Relaxed structures: Mg2SiTe4

In Mg2SiTe4, one Si atom in 8 was replaced by Ga or Bi. All runs used one cell of 56 atoms, in which the atoms and the lattice relaxed.

Mg2SiTe4 (I-42m), relaxed in r2SCAN+D3(BJ)-ATM:
{"group": "I-42m", "cell": {"a": 6.583, "c": 10.974}, "sites": [["Mg", "4d", 0, 0.5, 0.25], ["Si", "2a", 0, 0, 0], ["Te", "8i", 0.2372, 0.2372, 0.8899]]}

Ga substituting for Si in Mg2SiTe4 (I-42m), 1 in 8, relaxed in r2SCAN:
{"group": "I-42m", "cell": {"a": 13.211, "c": 22.314}, "sites": [["Ga", "2a", 0, 0, 0], ["Mg", "16j", 0.0003, 0.2497, 0.3749], ["Mg", "16j", 0.0045, 0.2507, 0.1255], ["Si", "2b", 0, 0, 0.5], ["Si", "4c", 0, 0.5, 0], ["Si", "8i", 0.2484, 0.2484, 0.751], ["Te", "8i", 0.1178, 0.1178, 0.5553], ["Te", "8i", 0.1221, 0.1221, 0.0573], ["Te", "8i", 0.132, 0.132, 0.8076], ["Te", "8i", 0.1329, 0.1329, 0.3053], ["Te", "16j", 0.1163, 0.3823, 0.9437], ["Te", "16j", 0.1299, 0.3663, 0.6964]]}

Ga substituting for Si in Mg2SiTe4 (I-42m), 1 in 8, relaxed in PBEsol:
{"group": "I-42m", "cell": {"a": 13.105, "c": 21.864}, "sites": [["Ga", "2a", 0, 0, 0], ["Mg", "16j", 0.0001, 0.2498, 0.3749], ["Mg", "16j", 0.0052, 0.2504, 0.1253], ["Si", "2b", 0, 0, 0.5], ["Si", "4c", 0, 0.5, 0], ["Si", "8i", 0.2484, 0.2484, 0.7512], ["Te", "8i", 0.1205, 0.1205, 0.5532], ["Te", "8i", 0.1255, 0.1255, 0.0544], ["Te", "8i", 0.1293, 0.1293, 0.8061], ["Te", "8i", 0.1303, 0.1303, 0.3034], ["Te", "16j", 0.1187, 0.3796, 0.9455], ["Te", "16j", 0.1274, 0.369, 0.6985]]}

Ga substituting for Si in Mg2SiTe4 (I-42m), 1 in 8, relaxed in r2SCAN+D3(BJ)-ATM:
{"group": "I-42m", "cell": {"a": 13.097, "c": 22.192}, "sites": [["Ga", "2a", 0, 0, 0], ["Mg", "16j", 0.0001, 0.2496, 0.3749], ["Mg", "16j", 0.0046, 0.2506, 0.1254], ["Si", "2b", 0, 0, 0.5], ["Si", "4c", 0, 0.5, 0], ["Si", "8i", 0.2485, 0.2485, 0.751], ["Te", "8i", 0.1192, 0.1192, 0.5546], ["Te", "8i", 0.1238, 0.1238, 0.0564], ["Te", "8i", 0.1306, 0.1306, 0.8071], ["Te", "8i", 0.1315, 0.1315, 0.3048], ["Te", "16j", 0.1176, 0.381, 0.9442], ["Te", "16j", 0.1287, 0.3677, 0.6969]]}

Bi substituting for Si in Mg2SiTe4 (I-42m), 1 in 8, spin-polarized, relaxed in r2SCAN:
{"group": "I-42m", "cell": {"a": 13.239, "c": 22.414}, "sites": [["Bi", "2a", 0, 0, 0], ["Mg", "16j", 0.0006, 0.2493, 0.3752], ["Mg", "16j", 0.0044, 0.2555, 0.1285], ["Si", "2b", 0, 0, 0.5], ["Si", "4c", 0, 0.5, 0], ["Si", "8i", 0.2473, 0.2473, 0.7521], ["Te", "8i", 0.1175, 0.1175, 0.5554], ["Te", "8i", 0.1309, 0.1309, 0.8086], ["Te", "8i", 0.134, 0.134, 0.3056], ["Te", "8i", 0.1374, 0.1374, 0.0622], ["Te", "16j", 0.1156, 0.383, 0.943], ["Te", "16j", 0.1275, 0.364, 0.6981]]}

Bi substituting for Si in Mg2SiTe4 (I-42m), 1 in 8, spin-polarized, relaxed in PBEsol:
{"group": "I-42m", "cell": {"a": 13.14, "c": 21.93}, "sites": [["Bi", "2a", 0, 0, 0], ["Mg", "16j", 0.0005, 0.2493, 0.3752], ["Mg", "16j", 0.0053, 0.2551, 0.1283], ["Si", "2b", 0, 0, 0.5], ["Si", "4c", 0, 0.5, 0], ["Si", "8i", 0.2469, 0.2469, 0.7524], ["Te", "8i", 0.1203, 0.1203, 0.5533], ["Te", "8i", 0.1279, 0.1279, 0.8071], ["Te", "8i", 0.1317, 0.1317, 0.3037], ["Te", "8i", 0.1406, 0.1406, 0.0594], ["Te", "16j", 0.1178, 0.3803, 0.9447], ["Te", "16j", 0.1249, 0.3663, 0.7003]]}

Bi substituting for Si in Mg2SiTe4 (I-42m), 1 in 8, spin-polarized, relaxed in r2SCAN+D3(BJ)-ATM:
{"group": "I-42m", "cell": {"a": 13.131, "c": 22.275}, "sites": [["Bi", "2a", 0, 0, 0], ["Mg", "16j", 0.0004, 0.2492, 0.3751], ["Mg", "16j", 0.0047, 0.2553, 0.1284], ["Si", "2b", 0, 0, 0.5], ["Si", "4c", 0, 0.5, 0], ["Si", "8i", 0.2472, 0.2472, 0.7522], ["Te", "8i", 0.1189, 0.1189, 0.5547], ["Te", "8i", 0.1294, 0.1294, 0.8082], ["Te", "8i", 0.1328, 0.1328, 0.3051], ["Te", "8i", 0.1391, 0.1391, 0.0612], ["Te", "16j", 0.1167, 0.3818, 0.9434], ["Te", "16j", 0.1263, 0.3652, 0.6987]]}
